Relaxed structures: AlCl3

Biaxial strain was applied to AlCl3 in the (001) plane. Positive strain is tensile. The atoms and the rest of the lattice relaxed, so that the only stress is the imposed one.

AlCl3 (C2/m), relaxed in PBE+D3(BJ) (our DFT code):
{"group": "C2/m", "cell": {"a": 5.942, "b": 10.285, "c": 6.194, "beta": 108.18}, "sites": [["Al", "4g", 0, 0.1666, 0], ["Cl", "4i", 0.2158, 0, 0.2276], ["Cl", "8j", 0.2483, 0.1783, 0.7743]]}

AlCl3 (C2/m), relaxed in r2SCAN+D3(BJ)-ATM (our DFT code):
{"group": "C2/m", "cell": {"a": 5.934, "b": 10.271, "c": 6.179, "beta": 108.19}, "sites": [["Al", "4g", 0, 0.1665, 0], ["Cl", "4i", 0.2147, 0, 0.2268], ["Cl", "8j", 0.2481, 0.1788, 0.775]]}

AlCl3 (C2/m), relaxed in PBE+D3 (CP2K):
{"group": "C2/m", "cell": {"a": 5.964, "b": 10.322, "c": 6.191, "beta": 108.16}, "sites": [["Al", "4g", 0, 0.1665, 0], ["Cl", "4i", 0.2155, 0, 0.2285], ["Cl", "8j", 0.2484, 0.1784, 0.7736]]}

AlCl3 (C2/m), -2.4% biaxial strain in the (001) plane, relaxed in PBE+D3(BJ) (our DFT code):
{"group": "C2/m", "cell": {"a": 5.799, "b": 10.038, "c": 6.219, "beta": 107.77}, "sites": [["Al", "4g", 0, 0.1666, 0], ["Cl", "4i", 0.2232, 0, 0.228], ["Cl", "8j", 0.2493, 0.3248, 0.2265]]}

AlCl3 (C2/m), -2.4% biaxial strain in the (001) plane, relaxed in PBE+D3 (CP2K):
{"group": "C2/m", "cell": {"a": 5.821, "b": 10.074, "c": 6.215, "beta": 107.74}, "sites": [["Al", "4g", 0, 0.1666, 0], ["Cl", "4i", 0.2224, 0, 0.2288], ["Cl", "8j", 0.2493, 0.3246, 0.2272]]}

AlCl3 (C2/m), -1.2% biaxial strain in the (001) plane, relaxed in PBE+D3(BJ) (our DFT code):
{"group": "C2/m", "cell": {"a": 5.87, "b": 10.161, "c": 6.205, "beta": 107.95}, "sites": [["Al", "4g", 0, 0.1666, 0], ["Cl", "4i", 0.2194, 0, 0.2278], ["Cl", "8j", 0.2496, 0.1767, 0.7739]]}

AlCl3 (C2/m), -1.2% biaxial strain in the (001) plane, relaxed in PBE+D3 (CP2K):
{"group": "C2/m", "cell": {"a": 5.892, "b": 10.198, "c": 6.202, "beta": 107.94}, "sites": [["Al", "4g", 0, 0.1666, 0], ["Cl", "4i", 0.2189, 0, 0.2286], ["Cl", "8j", 0.2496, 0.1769, 0.7732]]}

AlCl3 (C2/m), +1.2% biaxial strain in the (001) plane, relaxed in PBE+D3(BJ) (our DFT code):
{"group": "C2/m", "cell": {"a": 6.013, "b": 10.408, "c": 6.183, "beta": 108.41}, "sites": [["Al", "4g", 0, 0.1665, 0], ["Cl", "4i", 0.2122, 0, 0.2275], ["Cl", "8j", 0.2469, 0.1799, 0.7746]]}

AlCl3 (C2/m), +1.2% biaxial strain in the (001) plane, relaxed in PBE+D3 (CP2K):
{"group": "C2/m", "cell": {"a": 6.035, "b": 10.445, "c": 6.181, "beta": 108.38}, "sites": [["Al", "4g", 0, 0.1665, 0], ["Cl", "4i", 0.212, 0, 0.2285], ["Cl", "8j", 0.2471, 0.1799, 0.7739]]}

AlCl3 (C2/m), +2.4% biaxial strain in the (001) plane, relaxed in PBE+D3(BJ) (our DFT code):
{"group": "C2/m", "cell": {"a": 6.084, "b": 10.531, "c": 6.173, "beta": 108.63}, "sites": [["Al", "4g", 0, 0.1665, 0], ["Cl", "4i", 0.2087, 0, 0.2276], ["Cl", "8j", 0.2456, 0.1815, 0.7748]]}

AlCl3 (C2/m), +2.4% biaxial strain in the (001) plane, relaxed in r2SCAN+D3(BJ)-ATM (our DFT code):
{"group": "C2/m", "cell": {"a": 6.076, "b": 10.517, "c": 6.156, "beta": 108.63}, "sites": [["Al", "4g", 0, 0.1665, 0], ["Cl", "4i", 0.2075, 0, 0.2268], ["Cl", "8j", 0.2454, 0.182, 0.7754]]}

AlCl3 (C2/m), +2.4% biaxial strain in the (001) plane, relaxed in PBE+D3 (CP2K):
{"group": "C2/m", "cell": {"a": 6.107, "b": 10.569, "c": 6.171, "beta": 108.6}, "sites": [["Al", "4g", 0, 0.1665, 0], ["Cl", "4i", 0.2085, 0, 0.2285], ["Cl", "8j", 0.2458, 0.1815, 0.7741]]}

AlCl3 (C2/m), +2.4% biaxial strain in the (001) plane, other dimensions held, relaxed in PBE+D3(BJ) (our DFT code):
{"group": "C2/m", "cell": {"a": 6.084, "b": 10.531, "c": 6.208, "beta": 108.59}, "sites": [["Al", "4g", 0, 0.1665, 0], ["Cl", "4i", 0.2085, 0, 0.2263], ["Cl", "8j", 0.2456, 0.1816, 0.7759]]}

AlCl3 (C2/m), +2.4% biaxial strain in the (001) plane, other dimensions held, relaxed in PBE+D3 (CP2K):
{"group": "C2/m", "cell": {"a": 6.107, "b": 10.569, "c": 6.206, "beta": 108.57}, "sites": [["Al", "4g", 0, 0.1665, 0], ["Cl", "4i", 0.2083, 0, 0.2272], ["Cl", "8j", 0.2457, 0.1816, 0.7751]]}
